Monoclinic InB7N6P2 from first principles

This crystal was derived from AlB7N6P2 (Cm; itself made from BN by substitution) by replacing Al by In.

Structure relaxed by PBE+D3(BJ) in the program VASP.

Computing times, on virtual CPUs of a shared server
Method | k-points | One run
PBE+D3(BJ) (VASP) | 11×7×11 | 3.3 min on 8 CPUs
One run is the wall time to compute the 16-atom cell from scratch, at fixed geometry with those k-points, plus any analysis of its bands, orbitals and charges, which differs between methods.

An atom moved by 1.0 Å as the cell relaxed, so its bonds may not be those that it was built with. A machine-learned potential finds that this structure, once disturbed, distorts and gains at least 90 meV per atom. The density of states is a broadened average over interpolated bands, and can be 20% or more from the value at the Fermi level itself. The formation energy's elemental references include orthorhombic P.

data_InB7N6P2
_symmetry_space_group_name_H-M 'Cm'
_symmetry_Int_Tables_number 8
_cell_length_a 28.983
_cell_length_b 2.7
_cell_length_c 4.482
_cell_angle_alpha 90
_cell_angle_beta 94.26
_cell_angle_gamma 90
loop_
_atom_site_label
_atom_site_fract_x
_atom_site_fract_y
_atom_site_fract_z
B1 0.0072 0 0.133
B2 0.1237 0 0.6142
B3 0.623 0 0.1117
B4 0.7327 0 0.5138
B5 0.9162 0 0.1481
B6 0.2412 0 0.0781
B7 0.3807 0 0.6834
N1 0.9647 0 0.3059
N2 0.6235 0 0.448
N3 0.5253 0 0.0452
N4 0.1248 0 0.9474
N5 0.408 0 0.9618
N6 0.2265 0 0.3715
In1 0.4737 0 0.6705
P1 0.7679 0 0.8811
P2 0.8608 0 0.4197

Property | PBE+D3(BJ)
Formation energy (eV/atom) | −0.330
Volume per atom (Å³) | 10.93
Density of states within 0.4 eV of E_F (states/eV per atom) | 0.10

It has no band gap in PBE+D3(BJ). The tight-binding model GFN1-xTB has no result, as its cell changes shape by over a third as it relaxes.